Crystal record: SnPtS3Se (C2/m)

The starting structure is that of SnS2 (Fd-3m), with 1/4 of the S replaced by Se and 1/2 of the Sn replaced by Pt in one ordered arrangement.

Our DFT code relaxed the cell in r2SCAN, with our DFT code's soft PAW datasets, plane waves to 500 eV, Gaussian smearing of 0.02 eV. That geometry also served for the hybrid HSE06 (VASP).

Computing times, on virtual CPUs of a shared AMD EPYC server
Method | k-points | One run
r2SCAN (our DFT code) | 4×4×4 | 58 s on 1 CPU
r2SCAN+SOC (our DFT code) | 4×4×4 | 1.7 min on 2 CPUs
TASK (VASP) | 4×4×4 | not given
revM11 (VASP) | 3×3×3 | not given
HSE06 (VASP) | 3×3×3 | not given
One run is the wall time to compute the 12-atom cell from scratch, at fixed geometry with those k-points, plus any analysis of its bands, orbitals and charges, which differs between methods. Semilocal runs correct the energies, forces and stresses of HSE06 (VASP) for a coarse k-mesh, and a single run's time leaves them out.

Spin-orbit coupling is left out of the properties listed below, though the crystal holds Pt. The formation energy's elemental references include the S8 molecule. For the thermal conductivity, force constants were fitted to randomly displaced supercells, with k-meshes of their own, for the phonons' Boltzmann equation with three-phonon, four-phonon and isotope scattering. The crystal is perfect, ordered and at its 0 K volume, and conduction and scattering by electrons are left out. With r2SCAN or PBEsol, half of about 90 measured crystals came within a fifth and nine in ten within a factor of 2, not counting the softest and most anharmonic, for which no value is given. A random alloy can conduct several times less than an ordered one, and tens of times less if its masses differ widely. A learned potential lacks long-range dipole forces, and is typically 10 to 25% from DFT. The HSE06 k-mesh is coarse, which can put its gap about 0.05 eV off.

{"space_group": "C2/m (No. 12)", "abc_angstrom": [12.505, 7.275, 7.358], "angles": [90, 124.46, 90], "sites": [["S", "4i", 0.2474, 0, 0.7092], ["S", "8j", 0.0173, 0.2478, 0.267], ["Se", "4i", 0.2591, 0, 0.2709], ["Sn", "2a", 0, 0, 0], ["Sn", "2c", 0, 0, 0.5], ["Pt", "4f", 0.25, 0.25, 0.5]]}

Band gap (eV): r2SCAN gives 0.88, HSE06 gives 1.55
Formation energy (eV/atom): r2SCAN gives −0.500
Volume per atom (Å³): r2SCAN gives 23.00
Mean lattice thermal conductivity at 300 K (W/(m K)): r2SCAN gives 12.8

In r2SCAN the gap is indirect; the valence edge is mainly S p; the conduction edge is mainly Se p and Pt d. revM11 typically makes a semiconductor's gap 4.3 eV too wide. The hybrid revM11 in the program VASP disagrees on the band gap, giving 5.98 eV.

At 0 K, r2SCAN finds no imaginary vibration at the zone centre.